Relaxed structures: ZnGeO3

In ZnGeO3, one Ge atom in 8 was replaced by As or Se. All runs used one cell of 40 atoms, in which the atoms and the lattice relaxed.

ZnGeO3 (R3c), relaxed in vdW-DF3-opt1 (Quantum ESPRESSO):
{"group": "R3c", "cell": {"a": 5.014, "c": 13.023}, "sites": [["Ge", "6a", 0, 0, 0.276], ["O", "18b", 0.0122, 0.3866, 0.0369], ["Zn", "6a", 0, 0, 0.001]]}

ZnGeO3 (R3c), relaxed in r2SCAN+D3(BJ) (our DFT code):
{"group": "R3c", "cell": {"a": 5.004, "c": 13.002}, "sites": [["Ge", "6a", 0, 0, 0.2766], ["O", "18b", 0.0115, 0.3875, 0.0368], ["Zn", "6a", 0, 0, 0.0007]]}

ZnGeO3 (R3c), relaxed in B3LYP (our DFT code):
{"group": "R3c", "cell": {"a": 5.056, "c": 13.221}, "sites": [["Ge", "6a", 0, 0, 0.224], ["O", "18b", 0.054, 0.3449, 0.2959], ["Zn", "6a", 0, 0, 0.0005]]}

As substituting for Ge in ZnGeO3 (R3c), 1 in 8, spin-polarized, relaxed in r2SCAN (our DFT code):
{"group": "R3", "cell": {"a": 10.066, "c": 13.173}, "sites": [["As", "3a", 0, 0, 0.7706], ["Ge", "3a", 0, 0, 0.2768], ["Ge", "9b", 0.0002, 0.4993, 0.2758], ["Ge", "9b", 0.1663, 0.8329, 0.1097], ["O", "9b", 0.0252, 0.852, 0.7008], ["O", "9b", 0.0255, 0.6707, 0.2027], ["O", "9b", 0.0265, 0.3523, 0.707], ["O", "9b", 0.0289, 0.1731, 0.2052], ["O", "9b", 0.1456, 0.6728, 0.705], ["O", "9b", 0.1477, 0.473, 0.2048], ["O", "9b", 0.1609, 0.1389, 0.3704], ["O", "9b", 0.1649, 0.0183, 0.8748], ["Zn", "3a", 0, 0, 0.4985], ["Zn", "3a", 0, 0, 0.9963], ["Zn", "9b", 0.0036, 0.5007, 0.9975], ["Zn", "9b", 0.168, 0.3367, 0.8332]]}

As substituting for Ge in ZnGeO3 (R3c), 1 in 8, spin-polarized, relaxed in PBEsol (our DFT code):
{"group": "R3", "cell": {"a": 10.093, "c": 13.189}, "sites": [["As", "3a", 0, 0, 0.7743], ["Ge", "3a", 0, 0, 0.2765], ["Ge", "9b", 0.1664, 0.3333, 0.6087], ["Ge", "9b", 0.1667, 0.8329, 0.1091], ["O", "9b", 0.0249, 0.8508, 0.7028], ["O", "9b", 0.0253, 0.6722, 0.2035], ["O", "9b", 0.0261, 0.3518, 0.7061], ["O", "9b", 0.0276, 0.1737, 0.2051], ["O", "9b", 0.1472, 0.6733, 0.705], ["O", "9b", 0.1484, 0.4738, 0.2049], ["O", "9b", 0.1599, 0.14, 0.3709], ["O", "9b", 0.1615, 0.0171, 0.8734], ["Zn", "3a", 0, 0, 0.4981], ["Zn", "3a", 0, 0, 0.9998], ["Zn", "9b", 0.0024, 0.5002, 0.9969], ["Zn", "9b", 0.1682, 0.3366, 0.8319]]}

As substituting for Ge in ZnGeO3 (R3c), 1 in 8, spin-polarized, relaxed in r2SCAN+D3(BJ) (our DFT code):
{"group": "R3", "cell": {"a": 10.041, "c": 13.123}, "sites": [["As", "3a", 0, 0, 0.7712], ["Ge", "3a", 0, 0, 0.2768], ["Ge", "9b", 0.0002, 0.4994, 0.276], ["Ge", "9b", 0.1664, 0.8329, 0.1098], ["O", "9b", 0.0252, 0.8519, 0.7008], ["O", "9b", 0.0256, 0.6707, 0.2025], ["O", "9b", 0.0265, 0.3523, 0.7068], ["O", "9b", 0.0288, 0.1731, 0.205], ["O", "9b", 0.1456, 0.6727, 0.7047], ["O", "9b", 0.1477, 0.473, 0.2047], ["O", "9b", 0.1609, 0.1389, 0.3703], ["O", "9b", 0.1648, 0.0183, 0.8745], ["Zn", "3a", 0, 0, 0.4988], ["Zn", "3a", 0, 0, 0.9971], ["Zn", "9b", 0.0034, 0.5006, 0.9979], ["Zn", "9b", 0.1681, 0.3366, 0.8334]]}

As substituting for Ge in ZnGeO3 (R3c), 1 in 8, spin-polarized, relaxed in B3LYP (our DFT code):
{"group": "R3", "cell": {"a": 10.145, "c": 13.368}, "sites": [["As", "3a", 0, 0, 0.7662], ["Ge", "3a", 0, 0, 0.2762], ["Ge", "9b", 0.0001, 0.5007, 0.7757], ["Ge", "9b", 0.0005, 0.4992, 0.2749], ["O", "9b", 0.0249, 0.67, 0.203], ["O", "9b", 0.0249, 0.8529, 0.6998], ["O", "9b", 0.026, 0.3517, 0.7086], ["O", "9b", 0.0292, 0.1731, 0.2064], ["O", "9b", 0.1453, 0.6729, 0.706], ["O", "9b", 0.1484, 0.473, 0.2056], ["O", "9b", 0.1609, 0.1389, 0.3711], ["O", "9b", 0.1668, 0.0184, 0.8769], ["Zn", "3a", 0, 0, 0.4972], ["Zn", "3a", 0, 0, 0.9927], ["Zn", "9b", 0.0044, 0.5008, 0.9961], ["Zn", "9b", 0.1674, 0.3367, 0.8327]]}

Se substituting for Ge in ZnGeO3 (R3c), 1 in 8, relaxed in r2SCAN (our DFT code):
{"group": "R3", "cell": {"a": 10.075, "c": 13.296}, "sites": [["Ge", "3a", 0, 0, 0.2768], ["Ge", "9b", 0.0002, 0.5007, 0.7762], ["Ge", "9b", 0.1639, 0.3337, 0.6085], ["O", "9b", 0.0226, 0.8531, 0.6964], ["O", "9b", 0.0241, 0.6679, 0.2023], ["O", "9b", 0.0253, 0.3487, 0.7105], ["O", "9b", 0.031, 0.1737, 0.2064], ["O", "9b", 0.1452, 0.6746, 0.7069], ["O", "9b", 0.1496, 0.4728, 0.2055], ["O", "9b", 0.1612, 0.1381, 0.3703], ["O", "9b", 0.1684, 0.0144, 0.8805], ["Se", "3a", 0, 0, 0.7625], ["Zn", "3a", 0, 0, 0.4969], ["Zn", "3a", 0, 0, 0.9891], ["Zn", "9b", 0.0069, 0.5017, 0.995], ["Zn", "9b", 0.1686, 0.3386, 0.8341]]}

Se substituting for Ge in ZnGeO3 (R3c), 1 in 8, relaxed in PBEsol (our DFT code):
{"group": "R3", "cell": {"a": 10.1, "c": 13.276}, "sites": [["Ge", "3a", 0, 0, 0.2767], ["Ge", "9b", 0.1652, 0.3334, 0.6083], ["Ge", "9b", 0.1661, 0.8327, 0.1091], ["O", "9b", 0.0237, 0.6699, 0.2023], ["O", "9b", 0.0237, 0.8494, 0.6986], ["O", "9b", 0.0253, 0.3492, 0.7093], ["O", "9b", 0.0294, 0.1741, 0.2063], ["O", "9b", 0.1472, 0.6741, 0.7061], ["O", "9b", 0.15, 0.4736, 0.2056], ["O", "9b", 0.1602, 0.1393, 0.3709], ["O", "9b", 0.1663, 0.015, 0.8782], ["Se", "3a", 0, 0, 0.768], ["Zn", "3a", 0, 0, 0.4975], ["Zn", "3a", 0, 0, 0.9935], ["Zn", "9b", 0.0053, 0.5009, 0.9952], ["Zn", "9b", 0.1683, 0.3382, 0.8327]]}

Se substituting for Ge in ZnGeO3 (R3c), 1 in 8, relaxed in vdW-DF3-opt1 (Quantum ESPRESSO):
{"group": "R3", "cell": {"a": 10.075, "c": 13.227}, "sites": [["Ge", "3a", 0, 0, 0.2765], ["Ge", "9b", 0, 0.4985, 0.2747], ["Ge", "9b", 0.166, 0.8326, 0.1089], ["O", "9b", 0.0237, 0.6691, 0.2016], ["O", "9b", 0.0237, 0.8493, 0.6978], ["O", "9b", 0.0257, 0.3497, 0.7094], ["O", "9b", 0.03, 0.1739, 0.2062], ["O", "9b", 0.1465, 0.6736, 0.7058], ["O", "9b", 0.1495, 0.4733, 0.2054], ["O", "9b", 0.1606, 0.1388, 0.3704], ["O", "9b", 0.1671, 0.0155, 0.8784], ["Se", "3a", 0, 0, 0.767], ["Zn", "3a", 0, 0, 0.4985], ["Zn", "3a", 0, 0, 0.9943], ["Zn", "9b", 0.0059, 0.5009, 0.9964], ["Zn", "9b", 0.1684, 0.3385, 0.8339]]}

Se substituting for Ge in ZnGeO3 (R3c), 1 in 8, relaxed in r2SCAN+D3(BJ) (our DFT code):
{"group": "R3", "cell": {"a": 10.05, "c": 13.236}, "sites": [["Ge", "3a", 0, 0, 0.2768], ["Ge", "9b", 0.0002, 0.5007, 0.7763], ["Ge", "9b", 0.1641, 0.3337, 0.6086], ["O", "9b", 0.0228, 0.8526, 0.6966], ["O", "9b", 0.0243, 0.6681, 0.2021], ["O", "9b", 0.0254, 0.349, 0.7102], ["O", "9b", 0.0309, 0.1736, 0.2061], ["O", "9b", 0.1453, 0.6744, 0.7065], ["O", "9b", 0.1495, 0.4729, 0.2053], ["O", "9b", 0.1612, 0.1381, 0.3701], ["O", "9b", 0.1682, 0.0146, 0.88], ["Se", "3a", 0, 0, 0.7636], ["Zn", "3a", 0, 0, 0.4974], ["Zn", "3a", 0, 0, 0.9901], ["Zn", "9b", 0.0066, 0.5017, 0.9956], ["Zn", "9b", 0.1688, 0.3386, 0.8343]]}

Se substituting for Ge in ZnGeO3 (R3c), 1 in 8, relaxed in B3LYP (our DFT code):
{"group": "R3", "cell": {"a": 10.159, "c": 13.516}, "sites": [["Ge", "3a", 0, 0, 0.2761], ["Ge", "9b", 0.0003, 0.5007, 0.7751], ["Ge", "9b", 0.1634, 0.3337, 0.607], ["O", "9b", 0.0218, 0.8556, 0.6957], ["O", "9b", 0.0236, 0.6674, 0.2035], ["O", "9b", 0.0245, 0.3481, 0.7118], ["O", "9b", 0.031, 0.1735, 0.2076], ["O", "9b", 0.1445, 0.6749, 0.7085], ["O", "9b", 0.15, 0.4729, 0.2059], ["O", "9b", 0.1611, 0.1384, 0.3711], ["O", "9b", 0.1692, 0.0142, 0.8825], ["Se", "3a", 0, 0, 0.758], ["Zn", "3a", 0, 0, 0.4953], ["Zn", "3a", 0, 0, 0.9862], ["Zn", "9b", 0.0077, 0.5018, 0.9933], ["Zn", "9b", 0.168, 0.3385, 0.8338]]}
